Relaxed structures: ScBO3

In ScBO3, one B atom in 8 was replaced by Zn or Ge. All runs used one cell of 40 atoms, in which the atoms and the lattice relaxed.

ScBO3 (R-3c), relaxed in revTPSS (VASP):
{"group": "R-3c", "cell": {"a": 4.797, "c": 15.354}, "sites": [["B", "6a", 0, 0, 0.25], ["O", "18e", 0, 0.2894, 0.75], ["Sc", "6b", 0, 0, 0]]}

Zn substituting for B in ScBO3 (R-3c), 1 in 8, spin-polarized, relaxed in PBE (VASP):
{"group": "R32", "cell": {"a": 9.732, "c": 15.468}, "sites": [["B", "3a", 0, 0, 0], ["B", "9d", 0, 0.4996, 0], ["B", "9e", 0, 0.4921, 0.5], ["O", "9d", 0, 0.142, 0], ["O", "9d", 0, 0.6429, 0], ["O", "9e", 0, 0.3492, 0.5], ["O", "9e", 0, 0.8115, 0.5], ["O", "18f", 0.023, 0.1896, 0.3356], ["O", "18f", 0.0334, 0.8445, 0.8338], ["Sc", "6c", 0, 0, 0.2525], ["Sc", "18f", 0.008, 0.5077, 0.7496], ["Zn", "3b", 0, 0, 0.5]]}

Ge substituting for B in ScBO3 (R-3c), 1 in 8, spin-polarized, relaxed in PBE (VASP):
{"group": "R3", "cell": {"a": 9.71, "c": 15.477}, "sites": [["B", "3a", 0, 0, 0.2469], ["B", "9b", 0.0021, 0.4943, 0.7529], ["B", "9b", 0.1659, 0.3353, 0.586], ["Ge", "3a", 0, 0, 0.7069], ["O", "9b", 0.0021, 0.6427, 0.2526], ["O", "9b", 0.0023, 0.3514, 0.751], ["O", "9b", 0.0193, 0.1934, 0.5859], ["O", "9b", 0.0287, 0.8385, 0.0869], ["O", "9b", 0.1467, 0.0088, 0.2493], ["O", "9b", 0.1676, 0.6792, 0.4189], ["O", "9b", 0.1679, 0.4793, 0.5856], ["O", "9b", 0.1789, 0.7003, 0.0857], ["Sc", "3a", 0, 0, 0.0029], ["Sc", "3a", 0, 0, 0.5042], ["Sc", "9b", 0.0049, 0.5064, 0.5008], ["Sc", "9b", 0.022, 0.5149, 0.0017]]}

Ge substituting for B in ScBO3 (R-3c), 1 in 8, spin-polarized, relaxed in revTPSS (VASP):
{"group": "R3", "cell": {"a": 9.695, "c": 15.347}, "sites": [["B", "3a", 0, 0, 0.2457], ["B", "9b", 0.0026, 0.4945, 0.7533], ["B", "9b", 0.1657, 0.3355, 0.5865], ["Ge", "3a", 0, 0, 0.703], ["O", "9b", 0.0031, 0.643, 0.2526], ["O", "9b", 0.0033, 0.3517, 0.7509], ["O", "9b", 0.0179, 0.1938, 0.5863], ["O", "9b", 0.0278, 0.8378, 0.0875], ["O", "9b", 0.1482, 0.0117, 0.2486], ["O", "9b", 0.1682, 0.4798, 0.5861], ["O", "9b", 0.1692, 0.682, 0.4186], ["O", "9b", 0.18, 0.701, 0.0861], ["Sc", "3a", 0, 0, 0.0038], ["Sc", "3a", 0, 0, 0.5048], ["Sc", "9b", 0.0071, 0.5078, 0.5005], ["Sc", "9b", 0.0239, 0.515, 0.0014]]}
